Relaxed structures: Ba2BiSbO6

Biaxial strain was applied to Ba2BiSbO6 in the (0001) plane. Positive strain is tensile. The atoms and the rest of the lattice relaxed, so that the only stress is the imposed one.

Ba2BiSbO6 (R-3), relaxed in vdW-DF2 (VASP):
{"group": "R-3", "cell": {"a": 6.252, "c": 15.07}, "sites": [["Ba", "6c", 0, 0, 0.2485], ["Bi", "3b", 0, 0, 0.5], ["O", "18f", 0.0276, 0.5701, 0.7454], ["Sb", "3a", 0, 0, 0]]}

Ba2BiSbO6 (R-3), -1% biaxial strain in the (0001) plane, relaxed in HSE06 (VASP):
{"group": "R-3", "cell": {"a": 6.007, "c": 14.857}, "sites": [["Ba", "6c", 0, 0, 0.2502], ["Bi", "3b", 0, 0, 0.5], ["O", "18f", 0.0248, 0.5581, 0.744], ["Sb", "3a", 0, 0, 0]]}

Ba2BiSbO6 (R-3), -1% biaxial strain in the (0001) plane, relaxed in PBEsol (VASP):
{"group": "R-3", "cell": {"a": 6.01, "c": 14.777}, "sites": [["Ba", "6c", 0, 0, 0.2495], ["Bi", "3b", 0, 0, 0.5], ["O", "18f", 0.0247, 0.5655, 0.7448], ["Sb", "3a", 0, 0, 0]]}

Ba2BiSbO6 (R-3), -1% biaxial strain in the (0001) plane, relaxed in r2SCAN (VASP):
{"group": "R-3", "cell": {"a": 6.021, "c": 14.879}, "sites": [["Ba", "6c", 0, 0, 0.2501], ["Bi", "3b", 0, 0, 0.5], ["O", "18f", 0.025, 0.5566, 0.744], ["Sb", "3a", 0, 0, 0]]}

Ba2BiSbO6 (R-3), -1% biaxial strain in the (0001) plane, relaxed in vdW-DF2 (VASP):
{"group": "R-3", "cell": {"a": 6.19, "c": 15.202}, "sites": [["Ba", "6c", 0, 0, 0.2495], ["Bi", "3b", 0, 0, 0.5], ["O", "18f", 0.0256, 0.4588, 0.7446], ["Sb", "3a", 0, 0, 0]]}

Ba2BiSbO6 (R-3), -0.5% biaxial strain in the (0001) plane, relaxed in HSE06 (VASP):
{"group": "R-3", "cell": {"a": 6.037, "c": 14.774}, "sites": [["Ba", "6c", 0, 0, 0.2495], ["Bi", "3b", 0, 0, 0.5], ["O", "18f", 0.026, 0.5598, 0.7444], ["Sb", "3a", 0, 0, 0]]}

Ba2BiSbO6 (R-3), -0.5% biaxial strain in the (0001) plane, relaxed in PBEsol (VASP):
{"group": "R-3", "cell": {"a": 6.041, "c": 14.698}, "sites": [["Ba", "6c", 0, 0, 0.2489], ["Bi", "3b", 0, 0, 0.5], ["O", "18f", 0.0259, 0.5672, 0.7452], ["Sb", "3a", 0, 0, 0]]}

Ba2BiSbO6 (R-3), -0.5% biaxial strain in the (0001) plane, relaxed in r2SCAN (VASP):
{"group": "R-3", "cell": {"a": 6.052, "c": 14.802}, "sites": [["Ba", "6c", 0, 0, 0.2495], ["Bi", "3b", 0, 0, 0.5], ["O", "18f", 0.0261, 0.5584, 0.7444], ["Sb", "3a", 0, 0, 0]]}

Ba2BiSbO6 (R-3), -0.5% biaxial strain in the (0001) plane, relaxed in vdW-DF2 (VASP):
{"group": "R-3", "cell": {"a": 6.221, "c": 15.136}, "sites": [["Ba", "6c", 0, 0, 0.249], ["Bi", "3b", 0, 0, 0.5], ["O", "18f", 0.0266, 0.5684, 0.745], ["Sb", "3a", 0, 0, 0]]}

Ba2BiSbO6 (R-3), +0.5% biaxial strain in the (0001) plane, relaxed in HSE06 (VASP):
{"group": "R-3", "cell": {"a": 6.098, "c": 14.646}, "sites": [["Ba", "6c", 0, 0, 0.2483], ["Bi", "3b", 0, 0, 0.5], ["O", "18f", 0.028, 0.562, 0.7452], ["Sb", "3a", 0, 0, 0]]}

Ba2BiSbO6 (R-3), +0.5% biaxial strain in the (0001) plane, relaxed in PBEsol (VASP):
{"group": "R-3", "cell": {"a": 6.101, "c": 14.553}, "sites": [["Ba", "6c", 0, 0, 0.248], ["Bi", "3b", 0, 0, 0.5], ["O", "18f", 0.028, 0.5699, 0.746], ["Sb", "3a", 0, 0, 0]]}

Ba2BiSbO6 (R-3), +0.5% biaxial strain in the (0001) plane, relaxed in r2SCAN (VASP):
{"group": "R-3", "cell": {"a": 6.113, "c": 14.659}, "sites": [["Ba", "6c", 0, 0, 0.2486], ["Bi", "3b", 0, 0, 0.5], ["O", "18f", 0.0282, 0.5616, 0.7452], ["Sb", "3a", 0, 0, 0]]}

Ba2BiSbO6 (R-3), +0.5% biaxial strain in the (0001) plane, relaxed in vdW-DF2 (VASP):
{"group": "R-3", "cell": {"a": 6.284, "c": 15.026}, "sites": [["Ba", "6c", 0, 0, 0.2481], ["Bi", "3b", 0, 0, 0.5], ["O", "18f", 0.0286, 0.5713, 0.7457], ["Sb", "3a", 0, 0, 0]]}

Ba2BiSbO6 (R-3), +1% biaxial strain in the (0001) plane, relaxed in HSE06 (VASP) (doubtful: two programs disagree under PBEsol):
{"group": "R-3", "cell": {"a": 6.128, "c": 14.573}, "sites": [["Ba", "6c", 0, 0, 0.2478], ["Bi", "3b", 0, 0, 0.5], ["O", "18f", 0.0289, 0.5631, 0.7455], ["Sb", "3a", 0, 0, 0]]}

Ba2BiSbO6 (R-3), +1% biaxial strain in the (0001) plane, relaxed in PBEsol (VASP) (doubtful: two programs disagree under PBEsol):
{"group": "R-3", "cell": {"a": 6.132, "c": 14.487}, "sites": [["Ba", "6c", 0, 0, 0.2475], ["Bi", "3b", 0, 0, 0.5], ["O", "18f", 0.029, 0.5711, 0.7464], ["Sb", "3a", 0, 0, 0]]}

Ba2BiSbO6 (R-3), +1% biaxial strain in the (0001) plane, relaxed in vdW-DF2 (VASP):
{"group": "R-3", "cell": {"a": 6.315, "c": 14.952}, "sites": [["Ba", "6c", 0, 0, 0.2477], ["Bi", "3b", 0, 0, 0.5], ["O", "18f", 0.0294, 0.5725, 0.7461], ["Sb", "3a", 0, 0, 0]]}

Ba2BiSbO6 (R-3), +1% biaxial strain in the (0001) plane, other dimensions held, relaxed in HSE06 (VASP):
{"group": "R-3", "cell": {"a": 6.128, "c": 14.707}, "sites": [["Ba", "6c", 0, 0, 0.2481], ["Bi", "3b", 0, 0, 0.5], ["O", "18f", 0.0284, 0.5615, 0.7451], ["Sb", "3a", 0, 0, 0]]}

Ba2BiSbO6 (R-3), +1% biaxial strain in the (0001) plane, other dimensions held, relaxed in PBEsol (VASP):
{"group": "R-3", "cell": {"a": 6.132, "c": 14.624}, "sites": [["Ba", "6c", 0, 0, 0.2476], ["Bi", "3b", 0, 0, 0.5], ["O", "18f", 0.0284, 0.5696, 0.746], ["Sb", "3a", 0, 0, 0]]}

Ba2BiSbO6 (R-3), +1% biaxial strain in the (0001) plane, other dimensions held, relaxed in r2SCAN (VASP):
{"group": "R-3", "cell": {"a": 6.143, "c": 14.729}, "sites": [["Ba", "6c", 0, 0, 0.2483], ["Bi", "3b", 0, 0, 0.5], ["O", "18f", 0.0286, 0.5608, 0.7451], ["Sb", "3a", 0, 0, 0]]}

Ba2BiSbO6 (R-3), +1% biaxial strain in the (0001) plane, other dimensions held, relaxed in vdW-DF2 (VASP):
{"group": "R-3", "cell": {"a": 6.315, "c": 15.071}, "sites": [["Ba", "6c", 0, 0, 0.2478], ["Bi", "3b", 0, 0, 0.5], ["O", "18f", 0.029, 0.5719, 0.7458], ["Sb", "3a", 0, 0, 0]]}
